Relaxed structures: InScGaAl2N5

In InScGaAl2N5, every Al atom was replaced by B or Y. Each began in the structure of InScGaAl2N5, and the atoms and the lattice relaxed within its symmetry.

InScGaAl2N5 (Cm), relaxed in r2SCAN:
{"group": "Cm", "cell": {"a": 16.931, "b": 3.251, "c": 4.64, "beta": 105.69}, "sites": [["Al", "2a", 0.1011, 0.5, 0.596], ["Al", "2a", 0.3996, 0, 0.4046], ["Ga", "2a", 0.1994, 0, 0.1952], ["In", "2a", 0.0026, 0, 0.0028], ["N", "2a", 0.1088, 0, 0.8257], ["N", "2a", 0.1912, 0.5, 0.4275], ["N", "2a", 0.3034, 0, 0.0795], ["N", "2a", 0.397, 0.5, 0.621], ["N", "2a", 0.5, 0, 0.2989], ["Sc", "2a", 0.2969, 0.5, 0.7987]]}

InScGaAl2N5 (Cm), relaxed in r2SCAN+D3(BJ):
{"group": "Cm", "cell": {"a": 16.877, "b": 3.24, "c": 4.625, "beta": 105.68}, "sites": [["Al", "2a", 0.1011, 0.5, 0.5961], ["Al", "2a", 0.3996, 0, 0.4047], ["Ga", "2a", 0.1994, 0, 0.1953], ["In", "2a", 0.0026, 0, 0.0027], ["N", "2a", 0.1089, 0, 0.8257], ["N", "2a", 0.1912, 0.5, 0.4272], ["N", "2a", 0.3035, 0, 0.0797], ["N", "2a", 0.397, 0.5, 0.6211], ["N", "2a", 0.4999, 0, 0.2991], ["Sc", "2a", 0.2968, 0.5, 0.7985]]}

InScGaB2N5 (Cm), unstable to distortion according to a learned potential, relaxed in PBEsol:
{"group": "Cm", "cell": {"a": 15.148, "b": 2.981, "c": 4.557, "beta": 105.35}, "sites": [["B", "2a", 0.0966, 0.5, 0.5718], ["B", "2a", 0.4051, 0, 0.4102], ["Ga", "2a", 0.1991, 0, 0.1908], ["In", "2a", 0.0008, 0, 0.0075], ["N", "2a", 0.0006, 0.5, 0.3444], ["N", "2a", 0.1111, 0, 0.7822], ["N", "2a", 0.1766, 0.5, 0.4218], ["N", "2a", 0.3224, 0, 0.1235], ["N", "2a", 0.3954, 0.5, 0.5938], ["Sc", "2a", 0.2922, 0.5, 0.8041]]}

InScGaB2N5 (Cm), unstable to distortion according to a learned potential, relaxed in r2SCAN+D3(BJ):
{"group": "Cm", "cell": {"a": 15.11, "b": 2.988, "c": 4.557, "beta": 105.33}, "sites": [["B", "2a", 0.0967, 0.5, 0.5698], ["B", "2a", 0.405, 0, 0.4093], ["Ga", "2a", 0.1992, 0, 0.1915], ["In", "2a", 0.001, 0, 0.0075], ["N", "2a", 0.0007, 0.5, 0.3437], ["N", "2a", 0.1118, 0, 0.7841], ["N", "2a", 0.1765, 0.5, 0.4191], ["N", "2a", 0.3221, 0, 0.1244], ["N", "2a", 0.3954, 0.5, 0.596], ["Sc", "2a", 0.2917, 0.5, 0.8045]]}

InScGaY2N5 (Cm), relaxed in PBEsol:
{"group": "Cm", "cell": {"a": 18.343, "b": 3.515, "c": 4.889, "beta": 105.34}, "sites": [["Ga", "2a", 0.2975, 0.5, 0.7877], ["In", "2a", 0.4981, 0.5, 0.0032], ["N", "2a", 0.1037, 0, 0.8812], ["N", "2a", 0.212, 0.5, 0.4429], ["N", "2a", 0.2921, 0, 0.0004], ["N", "2a", 0.3928, 0.5, 0.6703], ["N", "2a", 0.4999, 0, 0.2636], ["Sc", "2a", 0.2046, 0, 0.2], ["Y", "2a", 0.1066, 0.5, 0.6081], ["Y", "2a", 0.3928, 0, 0.3926]]}

InScGaY2N5 (Cm), relaxed in r2SCAN+D3(BJ):
{"group": "Cm", "cell": {"a": 18.381, "b": 3.519, "c": 4.893, "beta": 105.28}, "sites": [["Ga", "2a", 0.2024, 0, 0.2131], ["In", "2a", 0.0021, 0, 0.9967], ["N", "2a", 0.0002, 0.5, 0.7369], ["N", "2a", 0.1072, 0, 0.328], ["N", "2a", 0.2079, 0.5, 0.0019], ["N", "2a", 0.2875, 0, 0.5563], ["N", "2a", 0.3966, 0.5, 0.1175], ["Sc", "2a", 0.2952, 0.5, 0.8003], ["Y", "2a", 0.1074, 0.5, 0.6074], ["Y", "2a", 0.3935, 0, 0.3919]]}
